Relaxed structures: CoPdAs6

One point defect at a time was put into CoPdAs6: As vacancy (site 2 of 4); Pd vacancy; O interstitial. The perfect cell has 32 atoms. Its lattice was held, and the atoms relaxed.

A neutral As vacancy (site 2 of 4) in CoPdAs6 (C2/m), 32-atom cell, relaxed in r2SCAN:
31
Lattice="0 8.4166 0 -5.9251 0 6.0271 5.9317 0 6.0283" pbc="T T T"
As 0.101 0 1.633
Pd -0.031 2.09 3.018
Pd -0.031 6.327 3.018
As 2.146 1.282 3.955
As -3.778 2.917 3.985
As -3.778 5.5 3.985
As 2.146 7.134 3.955
As 0.011 4.208 4.309
As -1.004 1.244 5.162
As 4.953 2.953 5.151
As 4.953 5.464 5.151
As -1.004 7.173 5.162
Co 2.949 2.104 6.022
Co -2.902 2.225 6.039
As 1.84 4.208 5.956
Co -2.902 6.191 6.039
Co 2.949 6.313 6.022
As 4.118 0 6.106
As -1.806 4.208 6.104
As 0.933 1.238 6.88
As -4.969 2.936 6.877
As -4.969 5.481 6.877
As 0.933 7.179 6.88
As 0.03 4.208 7.757
As -2.191 1.27 8.048
As -2.191 7.146 8.048
As 3.756 2.911 8.089
As 3.756 5.506 8.089
Pd -0.024 2.068 9.047
Pd -0.024 6.349 9.047
As 0.194 0 10.511

A neutral As vacancy (site 2 of 4) in CoPdAs6 (C2/m), 32-atom cell, relaxed in PBEsol:
31
Lattice="0 8.3601 0 -5.8856 0 5.9891 5.8918 0 5.9899" pbc="T T T"
As 0.155 0 1.594
Pd -0.027 2.075 2.996
Pd -0.027 6.285 2.996
As 2.126 1.281 3.945
As 2.126 7.079 3.945
As -3.764 2.889 3.971
As -3.764 5.471 3.971
As -0.004 4.18 4.278
As -1.004 1.249 5.123
As 4.915 2.917 5.12
As 4.915 5.443 5.12
As -1.004 7.111 5.123
As 1.848 4.18 5.921
Co 2.927 2.091 5.985
Co -2.897 2.197 6.001
Co -2.897 6.163 6.001
Co 2.927 6.269 5.985
As 4.072 0 6.065
As -1.821 4.18 6.069
As 0.929 1.246 6.836
As -4.934 2.9 6.836
As -4.934 5.46 6.836
As 0.929 7.114 6.836
As 0.037 4.18 7.72
As -2.167 1.269 7.987
As 3.736 2.882 8.026
As 3.736 5.478 8.026
As -2.167 7.091 7.987
Pd -0.022 2.054 8.991
Pd -0.022 6.306 8.991
As 0.205 0 10.455

A neutral Pd vacancy in CoPdAs6 (C2/m), 32-atom cell, relaxed in r2SCAN:
31
Lattice="0 8.4166 0 -5.9251 0 6.0271 5.9317 0 6.0283" pbc="T T T"
As 0.057 0.158 1.793
Pd 0.002 6.312 3.014
As -3.738 2.927 3.945
As 2.063 1.259 3.96
As -3.761 5.49 3.975
As 2.163 7.136 3.97
As -0.054 4.051 4.235
As -0.899 1.317 5.14
As 4.974 2.963 5.169
As 4.97 5.45 5.18
As -0.947 7.205 5.168
As 1.817 4.195 5.935
Co -2.961 2.104 6.027
Co 2.968 2.104 6.028
Co -2.961 6.312 6.027
Co 2.968 6.312 6.028
As -4.087 8.415 5.989
As 4.118 0.013 6.121
As -1.835 4.21 6.066
As 0.961 1.246 6.887
As -5.023 2.892 6.915
As -4.975 5.42 6.887
As 0.965 7.175 6.876
As 0.005 4.203 7.742
As -2.184 1.282 8.11
As 3.872 2.949 8.096
As 3.772 5.489 8.086
As -2.161 7.135 8.079
Pd 0.005 2.104 9.042
Pd 0.005 6.312 9.042
As 0.005 0.005 10.341

A neutral Pd vacancy in CoPdAs6 (C2/m), 32-atom cell, relaxed in PBEsol:
31
Lattice="0 8.3601 0 -5.8856 0 5.9891 5.8918 0 5.9899" pbc="T T T"
As 0.896 2.84 0.912
As 0.07 0.184 1.823
As -2.003 2.904 2.045
Pd 0.002 6.27 2.995
As 2.006 1.276 3.944
As -3.718 2.893 3.935
As -3.744 5.458 3.962
As 2.138 7.085 3.957
As -0.067 3.996 4.166
As -0.893 1.34 5.077
As 4.934 2.926 5.136
As 4.933 5.43 5.146
As -0.949 7.14 5.127
As 1.831 4.166 5.89
As -4.04 0.001 5.959
Co -2.941 2.09 5.989
Co 2.947 2.09 5.99
As -1.842 4.18 6.019
Co -2.941 6.27 5.989
Co 2.947 6.27 5.99
As 4.064 0.014 6.09
As 0.961 1.254 6.844
As 0.962 7.11 6.834
As -4.934 5.4 6.851
As 0.016 4.175 7.693
As -2.165 1.287 8.044
As 3.757 5.455 8.022
As -2.138 7.082 8.016
Pd 0.005 2.09 8.984
Pd 0.005 6.27 8.984
As -0.007 0.005 10.276

A neutral O interstitial in CoPdAs6 (C2/m), 32-atom cell, relaxed in r2SCAN:
33
Lattice="0 8.4166 0 -5.9251 0 6.0271 5.9317 0 6.0283" pbc="T T T"
As -0.38 0 1.945
Pd -0.028 2.144 3.011
Pd -0.028 6.273 3.011
As 2.161 1.289 3.918
As -3.742 2.942 3.918
As -3.742 5.475 3.918
As 2.161 7.128 3.918
As 0.026 4.208 4.309
As 5.005 2.968 5.142
As 5.005 5.448 5.142
As -0.885 1.261 5.179
As -0.885 7.155 5.179
As -3.874 0 5.682
Co -2.895 2.116 5.941
As 1.879 4.208 5.928
Co -2.895 6.3 5.941
As 4.082 0 5.996
Co 2.991 2.106 5.967
Co 2.991 6.31 5.967
As -1.804 4.208 6.058
As -4.931 2.97 6.84
As -4.931 5.446 6.84
As 1.017 1.24 6.858
As 1.017 7.176 6.858
O -4.682 0 7.278
As 0.045 4.208 7.711
As -2.127 1.288 8.027
As 3.779 2.948 8.028
As 3.779 5.469 8.028
As -2.127 7.128 8.027
Pd 0.028 2.11 9.003
Pd 0.028 6.306 9.003
As 0.012 0 10.282

A neutral O interstitial in CoPdAs6 (C2/m), 32-atom cell, relaxed in PBEsol:
33
Lattice="0 8.3601 0 -5.8856 0 5.9891 5.8918 0 5.9899" pbc="T T T"
As -0.38 0 1.936
Pd -0.026 2.134 2.988
Pd -0.026 6.226 2.988
As 2.136 1.288 3.905
As -3.728 2.916 3.904
As -3.728 5.444 3.904
As 2.136 7.072 3.905
As 0.015 4.18 4.281
As -0.883 1.268 5.142
As 4.97 2.933 5.108
As 4.97 5.427 5.108
As -0.883 7.092 5.142
As -3.825 0 5.634
As 4.028 0 5.945
Co -2.878 2.107 5.904
Co 2.971 2.094 5.929
As 1.891 4.18 5.888
Co -2.878 6.253 5.904
Co 2.971 6.266 5.929
As -1.816 4.18 6.023
As 1.015 1.248 6.821
As -4.888 2.936 6.804
As -4.888 5.424 6.804
As 1.015 7.112 6.821
O -4.618 0 7.256
As 0.057 4.18 7.665
As -2.109 1.287 7.962
As 3.759 2.919 7.964
As 3.759 5.441 7.964
As -2.109 7.073 7.962
Pd 0.024 2.096 8.945
Pd 0.024 6.264 8.945
As 0 0 10.212
